Relaxed structures: MnSb

In MnSb, every Mn atom was replaced by Fe, Ni or Pt. Each began in the structure of MnSb, and the atoms and the lattice relaxed within its symmetry.

PtSb (P63/mmc), held on the lattice of MnSb, relaxed in PBE (VASP):
{"group": "P6_3/mmc", "cell": {"a": 4.091, "c": 5.597}, "sites": [["Pt", "2a", 0, 0, 0], ["Sb", "2c", "1/3", "2/3", 0.25]]}
